Relaxed structures: SnSi5C6

A uniaxial stress strained SnSi5C6 along [0001]. Positive strain is tensile. Indices refer to the conventional cell of the ordered crystal (P3m1). The atoms and the rest of the lattice relaxed, so that the only stress is the imposed one.

SnSi5C6 (P3m1), +1.5% uniaxial strain along [0001], relaxed in PBEsol (VASP):
{"group": "P3m1", "cell": {"a": 3.155, "c": 15.812}, "sites": [["C", "1a", 0, 0, 0.1222], ["C", "1a", 0, 0, 0.641], ["C", "1b", "1/3", "2/3", 0.2828], ["C", "1b", "1/3", "2/3", 0.9608], ["C", "1c", "2/3", "1/3", 0.4403], ["C", "1c", "2/3", "1/3", 0.8002], ["Si", "1a", 0, 0, 0.0012], ["Si", "1b", "1/3", "2/3", 0.1622], ["Si", "1b", "1/3", "2/3", 0.8402], ["Si", "1c", "2/3", "1/3", 0.3228], ["Si", "1c", "2/3", "1/3", 0.6794], ["Sn", "1a", 0, 0, 0.5005]]}

SnSi5C6 (P3m1), +3% uniaxial strain along [0001], relaxed in PBEsol (VASP):
{"group": "P3m1", "cell": {"a": 3.15, "c": 16.046}, "sites": [["C", "1a", 0, 0, 0.122], ["C", "1a", 0, 0, 0.6412], ["C", "1b", "1/3", "2/3", 0.2825], ["C", "1b", "1/3", "2/3", 0.9607], ["C", "1c", "2/3", "1/3", 0.4397], ["C", "1c", "2/3", "1/3", 0.8002], ["Si", "1a", 0, 0, 0.0014], ["Si", "1b", "1/3", "2/3", 0.1623], ["Si", "1b", "1/3", "2/3", 0.8406], ["Si", "1c", "2/3", "1/3", 0.3229], ["Si", "1c", "2/3", "1/3", 0.6798], ["Sn", "1a", 0, 0, 0.5005]]}

SnSi5C6 (P3m1), +4.5% uniaxial strain along [0001], relaxed in PBEsol (VASP):
{"group": "P3m1", "cell": {"a": 3.147, "c": 16.279}, "sites": [["C", "1a", 0, 0, 0.1218], ["C", "1a", 0, 0, 0.6413], ["C", "1b", "1/3", "2/3", 0.2822], ["C", "1b", "1/3", "2/3", 0.9607], ["C", "1c", "2/3", "1/3", 0.4393], ["C", "1c", "2/3", "1/3", 0.8002], ["Si", "1a", 0, 0, 0.0016], ["Si", "1b", "1/3", "2/3", 0.1624], ["Si", "1b", "1/3", "2/3", 0.8409], ["Si", "1c", "2/3", "1/3", 0.3229], ["Si", "1c", "2/3", "1/3", 0.6801], ["Sn", "1a", 0, 0, 0.5003]]}

SnSi5C6 (P3m1), +4.5% uniaxial strain along [0001], other dimensions held, relaxed in PBEsol (VASP):
{"group": "P3m1", "cell": {"a": 3.16, "c": 16.279}, "sites": [["C", "1a", 0, 0, 0.1219], ["C", "1a", 0, 0, 0.6414], ["C", "1b", "1/3", "2/3", 0.2823], ["C", "1b", "1/3", "2/3", 0.9607], ["C", "1c", "2/3", "1/3", 0.4394], ["C", "1c", "2/3", "1/3", 0.8003], ["Si", "1a", 0, 0, 0.0015], ["Si", "1b", "1/3", "2/3", 0.1624], ["Si", "1b", "1/3", "2/3", 0.8408], ["Si", "1c", "2/3", "1/3", 0.3229], ["Si", "1c", "2/3", "1/3", 0.68], ["Sn", "1a", 0, 0, 0.5001]]}
